Orthorhombic Pb3ZrF10 from first principles

Pb3ZrF10 was modelled from Pb3TiF10 (Pmmm; itself made from BaYF5 by substitution) by replacing Ti by Zr.

Structure relaxed by PBE in the program VASP. Relaxed separately: the machine-learned potential PET-MAD-S 1.6.

Computing times, on virtual CPUs of a shared server
Method | k-points | One run
PBE (VASP) | 7×4×3 | 5 min on 2 CPUs
PET-MAD-S 1.6 | n/a | under 1 s on 1 CPU
One run is the wall time to compute the 14-atom cell from scratch, at fixed geometry with those k-points, plus any analysis of its bands, orbitals and charges, which differs between methods.

A machine-learned potential finds that this structure, once disturbed, distorts and gains at least 87 meV per atom. Spin-orbit coupling is left out of the properties listed below, though the crystal holds Pb.

data_Pb3ZrF10
_symmetry_space_group_name_H-M 'Pmmm'
_symmetry_Int_Tables_number 47
_cell_length_a 3.842
_cell_length_b 6.91
_cell_length_c 7.691
_cell_angle_alpha 90
_cell_angle_beta 90
_cell_angle_gamma 90
loop_
_atom_site_label
_atom_site_fract_x
_atom_site_fract_y
_atom_site_fract_z
F1 0 0.185 0.2138
F2 0.5 0.1664 0
F3 0 0.5 0
F4 0.5 0.2326 0.5
F5 0 0.5 0.5
Zr1 0 0 0
Pb1 0.5 0.5 0.2594
Pb2 0 0 0.5

Zr has 8 F at 2.08 to 2.24 Å.

Band gap (eV): PBE gives 3.22
Formation energy (eV/atom): PBE gives −2.776, PET-MAD-S 1.6 gives −3.053
Volume per atom (Å³): PBE gives 14.59, PET-MAD-S 1.6 gives 14.00
Harmonic-mean electron mass (m_e): PBE gives 0.470

In PBE the gap is indirect; the valence edge is mainly F p and Pb s; the conduction edge is mainly Pb p.

At 0 K, PET-MAD-S 1.6 finds it unstable, with imaginary vibration at the zone centre (down to 114i cm⁻¹).